Relaxed structures: LaIr4Se8

In LaIr4Se8, one Se atom in 16 (site 1 of 2) was replaced by P or I. All runs used one cell of 26 atoms, in which the atoms and the lattice relaxed.

LaIr4Se8 (R-3m), relaxed in r2SCAN (VASP):
{"group": "R-3m", "cell": {"a": 7.583, "c": 18.59}, "sites": [["Ir", "3b", 0, 0, 0.5], ["Ir", "9d", 0, 0.5, 0.5], ["La", "3a", 0, 0, 0], ["Se", "6c", 0, 0, 0.2348], ["Se", "18h", 0.0074, 0.5037, 0.2328]]}

LaIr4Se8 (R-3m), relaxed in PBEsol (VASP):
{"group": "R-3m", "cell": {"a": 7.589, "c": 17.891}, "sites": [["Ir", "3b", 0, 0, 0.5], ["Ir", "9d", 0, 0.5, 0.5], ["La", "3a", 0, 0, 0], ["Se", "6c", 0, 0, 0.2359], ["Se", "18h", 0.0083, 0.5042, 0.2334]]}

P substituting for Se (site 1 of 2) in LaIr4Se8 (R-3m), 1 in 16, relaxed in r2SCAN (VASP):
{"group": "R3m", "cell": {"a": 7.579, "c": 37.352}, "sites": [["Ir", "3a", 0, 0, 0.2512], ["Ir", "3a", 0, 0, 0.751], ["Ir", "9b", 0.0037, 0.5019, 0.7508], ["Ir", "9b", 0.1677, 0.3354, 0.5844], ["La", "3a", 0, 0, 0.5021], ["La", "3a", 0, 0, 0.9999], ["P", "3a", 0, 0, 0.1035], ["Se", "3a", 0, 0, 0.38], ["Se", "3a", 0, 0, 0.6167], ["Se", "3a", 0, 0, 0.8823], ["Se", "9b", 0.0083, 0.5042, 0.8847], ["Se", "9b", 0.0122, 0.5061, 0.3836], ["Se", "9b", 0.1694, 0.3388, 0.4504], ["Se", "9b", 0.1702, 0.3404, 0.9505]]}

P substituting for Se (site 1 of 2) in LaIr4Se8 (R-3m), 1 in 16, relaxed in PBEsol (VASP):
{"group": "R3m", "cell": {"a": 7.587, "c": 35.94}, "sites": [["Ir", "3a", 0, 0, 0.2514], ["Ir", "3a", 0, 0, 0.751], ["Ir", "9b", 0.0031, 0.5016, 0.7502], ["Ir", "9b", 0.1675, 0.335, 0.5847], ["La", "3a", 0, 0, 0.0003], ["La", "3a", 0, 0, 0.5023], ["P", "3a", 0, 0, 0.1035], ["Se", "3a", 0, 0, 0.3791], ["Se", "3a", 0, 0, 0.6178], ["Se", "3a", 0, 0, 0.8821], ["Se", "9b", 0.0088, 0.5044, 0.8847], ["Se", "9b", 0.0143, 0.5071, 0.3829], ["Se", "9b", 0.1693, 0.3386, 0.4505], ["Se", "9b", 0.1707, 0.3414, 0.9511]]}

I substituting for Se (site 1 of 2) in LaIr4Se8 (R-3m), 1 in 16, relaxed in r2SCAN (VASP):
{"group": "R3m", "cell": {"a": 7.613, "c": 37.206}, "sites": [["I", "3a", 0, 0, 0.8756], ["Ir", "3a", 0, 0, 0.2503], ["Ir", "3a", 0, 0, 0.7501], ["Ir", "9b", 0.0019, 0.501, 0.7495], ["Ir", "9b", 0.0079, 0.5039, 0.2509], ["La", "3a", 0, 0, 0.0008], ["La", "3a", 0, 0, 0.5001], ["Se", "3a", 0, 0, 0.118], ["Se", "3a", 0, 0, 0.3838], ["Se", "3a", 0, 0, 0.618], ["Se", "9b", 0.0057, 0.5029, 0.8844], ["Se", "9b", 0.0083, 0.5041, 0.3836], ["Se", "9b", 0.1696, 0.3392, 0.4492], ["Se", "9b", 0.1703, 0.3406, 0.9502]]}

I substituting for Se (site 1 of 2) in LaIr4Se8 (R-3m), 1 in 16, relaxed in PBEsol (VASP):
{"group": "R3m", "cell": {"a": 7.616, "c": 35.827}, "sites": [["I", "3a", 0, 0, 0.8753], ["Ir", "3a", 0, 0, 0.2504], ["Ir", "3a", 0, 0, 0.7503], ["Ir", "9b", 0.0008, 0.5004, 0.7498], ["Ir", "9b", 0.0073, 0.5036, 0.2505], ["La", "3a", 0, 0, 0.0012], ["La", "3a", 0, 0, 0.5003], ["Se", "3a", 0, 0, 0.1181], ["Se", "3a", 0, 0, 0.3825], ["Se", "3a", 0, 0, 0.6184], ["Se", "9b", 0.0078, 0.5039, 0.8839], ["Se", "9b", 0.009, 0.5045, 0.3835], ["Se", "9b", 0.1699, 0.3399, 0.4497], ["Se", "9b", 0.1704, 0.3408, 0.9504]]}
